Relaxed structures: LaYSbO2

In LaYSbO2, every O atom was replaced by C or N. Each began in the structure of LaYSbO2, and the atoms and the lattice relaxed within its symmetry.

LaYSbO2 (I4mm), relaxed in vdW-DF2 (VASP):
{"group": "I4mm", "cell": {"a": 4.049, "c": 13.993}, "sites": [["La", "2a", 0, 0, 0.0016], ["O", "4b", 0, 0.5, 0.0946], ["Sb", "2a", 0, 0, 0.333], ["Y", "2a", 0, 0, 0.671]]}

LaYSbC2 (I4mm), unstable to distortion according to a learned potential, relaxed in PBEsol (our DFT code):
{"group": "I4mm", "cell": {"a": 3.621, "c": 15.65}, "sites": [["C", "4b", 0, 0.5, 0.0936], ["La", "2a", 0, 0, 0.9877], ["Sb", "2a", 0, 0, 0.3301], ["Y", "2a", 0, 0, 0.6898]]}

LaYSbC2 (I4mm), unstable to distortion according to a learned potential, relaxed in vdW-DF2 (VASP):
{"group": "I4mm", "cell": {"a": 3.852, "c": 16.014}, "sites": [["C", "4b", 0, 0.5, 0.094], ["La", "2a", 0, 0, 0.9895], ["Sb", "2a", 0, 0, 0.3314], ["Y", "2a", 0, 0, 0.6861]]}

LaYSbN2 (I4mm), unstable to distortion according to a learned potential, relaxed in PBEsol (our DFT code):
{"group": "I4mm", "cell": {"a": 4.199, "c": 11.59}, "sites": [["La", "2a", 0, 0, 0.0079], ["N", "4b", 0, 0.5, 0.0988], ["Sb", "2a", 0, 0, 0.316], ["Y", "2a", 0, 0, 0.6734]]}

LaYSbN2 (I4mm), unstable to distortion according to a learned potential, relaxed in vdW-DF2 (VASP):
{"group": "I4mm", "cell": {"a": 4.321, "c": 12.751}, "sites": [["La", "2a", 0, 0, 0.0102], ["N", "4b", 0, 0.5, 0.0965], ["Sb", "2a", 0, 0, 0.3257], ["Y", "2a", 0, 0, 0.666]]}

LaYSbC2 (I4mm), held on the lattice of LaYSbO2, relaxed in r2SCAN (our DFT code):
{"group": "I4mm", "cell": {"a": 3.942, "c": 13.704}, "sites": [["C", "4b", 0, 0.5, 0.0941], ["La", "2a", 0, 0, 0.9857], ["Sb", "2a", 0, 0, 0.3298], ["Y", "2a", 0, 0, 0.6911]]}

LaYSbC2 (I4mm), held on the lattice of LaYSbO2, relaxed in PBEsol (our DFT code):
{"group": "I4mm", "cell": {"a": 3.902, "c": 13.526}, "sites": [["C", "4b", 0, 0.5, 0.0942], ["La", "2a", 0, 0, 0.9867], ["Sb", "2a", 0, 0, 0.3291], ["Y", "2a", 0, 0, 0.6907]]}

LaYSbC2 (I4mm), held on the lattice of LaYSbO2, relaxed in vdW-DF2 (VASP):
{"group": "I4mm", "cell": {"a": 4.049, "c": 13.997}, "sites": [["C", "4b", 0, 0.5, 0.0947], ["La", "2a", 0, 0, 0.9869], ["Sb", "2a", 0, 0, 0.3303], ["Y", "2a", 0, 0, 0.6884]]}
